Relaxed structures: NiSiP2

Films of NiSiP2 with (11-20) faces were cut to different thicknesses. Each has the bulk's composition, and bare surfaces. Indices refer to the conventional cell of the ordered crystal (P3m1). The in-plane lattice was held at the bulk's, and all atoms relaxed.

NiSiP2 (P3m1), relaxed in PBEsol:
{"group": "P3m1", "cell": {"a": 3.444, "c": 6.395}, "sites": [["Ni", "1a", 0, 0, 0.9979], ["P", "1a", 0, 0, 0.6507], ["P", "1b", "1/3", "2/3", 0.1314], ["Si", "1b", "1/3", "2/3", 0.4846]]}

NiSiP2 (P3m1), relaxed in r2SCAN+rVV10:
{"group": "P3m1", "cell": {"a": 3.461, "c": 6.387}, "sites": [["Ni", "1a", 0, 0, 0.9994], ["P", "1a", 0, 0, 0.6482], ["P", "1b", "1/3", "2/3", 0.1322], ["Si", "1b", "1/3", "2/3", 0.4849]]}

The (11-20) surface of NiSiP2 (P3m1), 3.4 Å film, relaxed in r2SCAN:
8
Lattice="6.395 0 0 0 6.0125 0 0 0 14.7222" pbc="T T F"
P 2.167 3.057 6.298
P 5.379 0.999 6.587
Si 3.317 1.387 7.175
Ni 0.233 2.574 7.229
Si 3.317 4.393 7.547
Ni 0.233 5.581 7.493
P 5.379 4.005 8.135
P 2.167 0.051 8.425

The (11-20) surface of NiSiP2 (P3m1), 3.4 Å film, relaxed in PBEsol:
8
Lattice="6.3951 0 0 0 5.9657 0 0 0 14.7222" pbc="T T F"
P 2.146 3.05 6.264
P 5.377 0.966 6.614
Si 3.312 1.412 7.206
Ni 0.263 2.525 7.235
Si 3.312 4.395 7.516
Ni 0.263 5.508 7.487
P 5.377 3.949 8.108
P 2.146 0.067 8.458

The (11-20) surface of NiSiP2 (P3m1), 3.4 Å film, relaxed in r2SCAN+rVV10:
8
Lattice="6.3867 0 0 0 5.9938 0 0 0 14.7222" pbc="T T F"
P 2.161 3.057 6.29
P 5.372 0.989 6.581
Si 3.312 1.389 7.175
Ni 0.238 2.557 7.235
Si 3.312 4.386 7.547
Ni 0.238 5.554 7.487
P 5.372 3.986 8.141
P 2.161 0.06 8.432

The (11-20) surface of NiSiP2 (P3m1), 5.2 Å film, relaxed in r2SCAN:
12
Lattice="6.395 0 0 0 6.0125 0 0 0 16.4443" pbc="T T F"
P 2.314 3.077 6.167
P 5.586 1.129 6.89
Ni 0.213 2.967 6.914
Si 3.344 1.316 6.952
Si 2.979 3.728 8.222
P 5.23 3.854 8.222
Ni 6.381 5.641 8.222
P 2.182 5.874 8.222
Si 3.344 1.316 9.492
Ni 0.213 2.967 9.53
P 5.586 1.129 9.554
P 2.314 3.077 10.277

The (11-20) surface of NiSiP2 (P3m1), 5.2 Å film, relaxed in PBEsol:
12
Lattice="6.3951 0 0 0 5.9657 0 0 0 16.4443" pbc="T T F"
P 2.306 3.068 6.145
P 5.603 1.136 6.944
Si 3.343 1.303 6.942
Ni 0.242 2.971 6.931
Si 2.938 3.679 8.222
P 5.196 3.792 8.222
Ni 0.002 5.54 8.222
P 2.167 5.829 8.222
P 5.603 1.136 9.501
Si 3.343 1.303 9.502
Ni 0.242 2.971 9.513
P 2.306 3.068 10.299

The (11-20) surface of NiSiP2 (P3m1), 5.2 Å film, relaxed in r2SCAN+rVV10:
12
Lattice="6.3867 0 0 0 5.9938 0 0 0 16.4443" pbc="T T F"
P 2.311 3.071 6.164
P 5.583 1.124 6.89
Si 3.341 1.309 6.95
Ni 0.216 2.964 6.92
Si 2.969 3.713 8.222
P 5.215 3.841 8.222
Ni 6.374 5.617 8.222
P 2.176 5.856 8.222
Si 3.341 1.309 9.495
Ni 0.216 2.964 9.524
P 5.583 1.124 9.554
P 2.311 3.071 10.28

The (11-20) surface of NiSiP2 (P3m1), 6.9 Å film, relaxed in r2SCAN:
16
Lattice="6.395 0 0 0 6.0125 0 0 0 18.1665" pbc="T T F"
P 5.552 1.044 6.226
P 2.087 3.035 6.557
Si 3.493 1.377 6.836
Ni 0.093 2.378 7.788
Ni 0.009 5.99 7.938
P 2.226 0.037 8.115
Si 3.209 4.016 8.236
P 5.526 4.17 8.576
P 5.526 1.164 9.59
Si 3.209 1.009 9.93
P 2.226 3.044 10.052
Ni 0.009 2.983 10.228
Ni 0.093 5.384 10.378
Si 3.493 4.383 11.331
P 2.087 0.029 11.61
P 5.552 4.05 11.941

The (11-20) surface of NiSiP2 (P3m1), 6.9 Å film, relaxed in PBEsol:
16
Lattice="6.3951 0 0 0 5.9657 0 0 0 18.1665" pbc="T T F"
P 2.094 3.037 6.294
P 5.526 1.16 6.494
Si 3.401 1.411 6.964
Ni 0.435 2.458 7.689
Si 3.159 3.867 8.11
Ni 6.334 5.958 8.105
P 2.142 5.931 8.212
P 5.498 4.02 8.365
P 5.498 1.037 9.801
P 2.142 2.948 9.954
Si 3.159 0.884 10.057
Ni 6.334 2.975 10.062
Ni 0.435 5.441 10.477
Si 3.401 4.394 11.202
P 5.526 4.143 11.673
P 2.094 0.054 11.872

The (11-20) surface of NiSiP2 (P3m1), 6.9 Å film, relaxed in r2SCAN+rVV10:
16
Lattice="6.3867 0 0 0 5.9938 0 0 0 18.1665" pbc="T T F"
P 5.55 1.045 6.226
P 2.077 3.03 6.553
Si 3.489 1.375 6.838
Ni 0.104 2.369 7.794
Ni 0.009 5.967 7.939
P 2.218 0.038 8.117
Si 3.204 4 8.236
P 5.516 4.154 8.58
P 5.516 1.157 9.587
Si 3.204 1.003 9.931
P 2.218 3.034 10.049
Ni 0.009 2.97 10.228
Ni 0.104 5.366 10.373
Si 3.489 4.371 11.329
P 2.077 0.033 11.614
P 5.55 4.042 11.94

The (11-20) surface of NiSiP2 (P3m1), 8.6 Å film, relaxed in r2SCAN:
20
Lattice="6.395 0 0 0 6.0125 0 0 0 19.8887" pbc="T T F"
P 2.051 2.927 6.471
P 5.587 0.778 6.619
Si 3.465 1.312 6.958
Ni 0.184 2.309 7.847
P 5.447 4.123 8.036
Si 3.188 3.974 8.085
P 2.225 0.002 8.24
Ni 0.022 5.946 8.525
Si 3.299 1.141 9.944
P 5.648 1.495 9.944
P 2.206 3.112 9.944
Ni 6.392 3.617 9.944
Ni 0.022 5.946 11.364
P 2.225 0.002 11.649
Si 3.188 3.974 11.803
P 5.447 4.123 11.852
Ni 0.184 2.309 12.042
Si 3.465 1.312 12.931
P 5.587 0.778 13.27
P 2.051 2.927 13.418

The (11-20) surface of NiSiP2 (P3m1), 8.6 Å film, relaxed in PBEsol:
20
Lattice="6.3951 0 0 0 5.9657 0 0 0 19.8887" pbc="T T F"
P 2.027 2.883 6.495
P 5.614 0.761 6.711
Si 3.478 1.313 7.056
Ni 0.251 2.3 7.902
P 5.451 4.098 7.989
Si 3.19 3.914 8.112
P 2.196 5.942 8.268
Ni 0.029 5.9 8.612
Si 3.299 1.145 9.944
P 5.637 1.54 9.944
P 2.12 3.065 9.944
Ni 6.354 3.663 9.944
Ni 0.029 5.9 11.277
P 2.196 5.942 11.62
Si 3.19 3.914 11.777
P 5.451 4.098 11.9
Ni 0.251 2.3 11.986
Si 3.478 1.313 12.833
P 5.614 0.761 13.178
P 2.027 2.883 13.394

The (11-20) surface of NiSiP2 (P3m1), 8.6 Å film, relaxed in r2SCAN+rVV10:
20
Lattice="6.3867 0 0 0 5.9938 0 0 0 19.8887" pbc="T T F"
P 2.044 2.919 6.473
P 5.586 0.766 6.633
Si 3.462 1.307 6.964
Ni 0.192 2.301 7.859
P 5.439 4.114 8.029
Si 3.183 3.959 8.09
P 2.218 0.001 8.245
Ni 0.026 5.928 8.547
Si 3.295 1.138 9.944
P 5.635 1.501 9.944
P 2.192 3.101 9.944
Ni 6.379 3.62 9.944
Ni 0.026 5.928 11.342
P 2.218 0.001 11.644
Si 3.183 3.959 11.798
P 5.439 4.114 11.86
Ni 0.192 2.301 12.03
Si 3.462 1.307 12.924
P 5.586 0.766 13.255
P 2.044 2.919 13.415
